Relaxed structures: MnPt4Pd3

In MnPt4Pd3, a fraction x of the Mn atoms was replaced by Cu. Every composition used one cell of 16 atoms with 2 of these sites, and the atoms and the lattice relaxed.

CuPt4Pd3 (Fmmm), relaxed in PBEsol (Quantum ESPRESSO):
{"group": "Fmmm", "cell": {"a": 5.439, "b": 5.44, "c": 15.554}, "sites": [["Cu", "4a", 0, 0, 0], ["Pd", "4b", 0, 0, 0.5], ["Pd", "8i", 0, 0, 0.2517], ["Pt", "16j", 0.25, 0.25, 0.1221]]}
